CaPtAuAl2 (P4/nmm)

The starting structure is a calculated one from the Open Quantum Materials Database.

r2SCAN: meta-GGA DFT (our DFT code), gave the structure
PBEsol: plane-wave DFT (our DFT code), relaxed for itself
HISS+SOC: hybrid DFT (our DFT code), at the r2SCAN geometry
PET-OMAD-S: machine-learned potential, relaxed for itself

Computing times, on virtual CPUs of a shared Intel Xeon server
Method | k-points | One run
r2SCAN (our DFT code) | 7×7×3 | 1.8 min on 1 CPU
r2SCAN (VASP) | 7×7×3 | not given
PBEsol (our DFT code) | 7×7×3 | 58 s on 1 CPU
MVS (VASP) | 7×7×3 | not given
r2SCAN+SOC (our DFT code) | 7×7×3 | 3 min on 1 CPU
HSE06 (our DFT code) | 7×7×3 | 2.2 min on 4 CPUs
HISS+SOC (our DFT code) | 7×7×3 | 5.8 min on 16 CPUs
PET-OMAD-S | n/a | under 1 s on 1 CPU
One run is the wall time to compute the 10-atom cell from scratch, at fixed geometry with those k-points, plus any analysis of its bands, orbitals and charges, which differs between methods.

HISS+SOC tends to make a metal's bands too wide and its moments too large, so a GGA is often nearer to measurement. HISS is a doubly range-separated hybrid on PBE, with exact exchange only at middle range. The density of states is a broadened average over interpolated bands, and can be 20% or more from the value at the Fermi level itself.

The crystal is tetragonal, P4/nmm (No. 129, origin choice 1), with a = 4.317 Å, c = 10.419 Å. Its sites are Al 2b (0, 0, 1/2), 2c (0, 1/2, 0.1361); Ca 2c (1/2, 0, 0.2531); Pt 2c (0, 1/2, 0.3723); Au 2a (0, 0, 0).

Formation energy (eV/atom): r2SCAN gives −0.901, PBEsol gives −0.828, PET-OMAD-S gives −0.823
Volume per atom (Å³): r2SCAN gives 19.42, PBEsol gives 19.15, PET-OMAD-S gives 19.15
Bulk modulus (GPa): PBEsol gives 101, PET-OMAD-S gives 96
Density of states at E_F (states/eV per atom): r2SCAN gives 0.49, PBEsol gives 0.51, HISS+SOC gives 0.41
Shear modulus (GPa): PBEsol gives 23, PET-OMAD-S gives 20
Debye temperature from elasticity (K): PBEsol gives 207, PET-OMAD-S gives 196
Highest phonon at Γ (cm⁻¹): PBEsol gives 339, PET-OMAD-S gives 346

It has no band gap in r2SCAN. It has none in HSE06 or HISS+SOC either.

At 0 K, PBEsol finds no imaginary vibration at the zone centre.